Crystal record: Ta2SiB (P63/mmc)

This crystal was built from Ta2GaB (P63/mmc) by replacing Ga by Si.

How was it computed?
Structure relaxed by r2SCAN in our DFT code. Relaxed separately: the hybrid HSE06 (our DFT code).

Computing times, on virtual CPUs of a shared AMD EPYC server
Method | k-points | One run
r2SCAN (our DFT code) | 15×15×3 | 40 s on 1 CPU
SCAN (VASP) | 15×15×3 | not given
HSE06 (our DFT code) | 12×12×3 | 34 s on 6 CPUs
HISS+SOC (our DFT code) | 12×12×3 | 72 s on 16 CPUs
One run is the wall time to compute the 8-atom cell from scratch, at fixed geometry with those k-points, plus any analysis of its bands, orbitals and charges, which differs between methods.

The resistivity is only the part that phonons cause in a perfect, ordered crystal, by the Boltzmann equation with harmonic phonons and no thermal expansion. In tests, half of 74 compounds measured 1.1 to 2 times r2SCAN's value, or 1.2 to 2.1 times PBEsol's, in part from their defects. A quarter measured more, carbides often several times as much, and a few about a third less than was computed. Spin-orbit coupling is left out, and can matter with Ta: in tests with Ta, W, Re, Ir and Pt, leaving it out put the resistivity 4 to 36% low. The mean over directions is the inverse of the mean conductivity, and is near a polycrystal's value. HSE06 tends to make a metal's bands too wide and its moments too large, so a GGA is often nearer to measurement.

Where are the atoms?
The crystal is hexagonal (P63/mmc). Its primitive cell in JSON:
{"lattice_angstrom": [[3.2637, 0.0, 0.0], [-1.6318, 2.8264, 0.0], [0.0, 0.0, 12.3788]], "species": ["B", "B", "Si", "Si", "Ta", "Ta", "Ta", "Ta"], "fractional": [[0.0, 0.0, 0.0], [0.0, 0.0, 0.5], [0.3333, 0.6667, 0.25], [0.6667, 0.3333, 0.75], [0.3333, 0.6667, 0.601], [0.6667, 0.3333, 0.399], [0.6667, 0.3333, 0.101], [0.3333, 0.6667, 0.899]]}

What is known of its stability?
At 0 K, r2SCAN finds no imaginary vibration in a supercell of 400 atoms.

What does the calculation predict?
Formation energy (eV/atom): r2SCAN gives −0.575, HSE06 gives −0.638
Volume per atom (Å³): r2SCAN gives 14.27, HSE06 gives 14.20
Resistivity from phonons at 300 K (mean over directions), in μΩ cm: r2SCAN gives 16.8

It has no band gap in r2SCAN, and the states at the Fermi level are mainly Ta d. It has none in HSE06 or HISS+SOC either.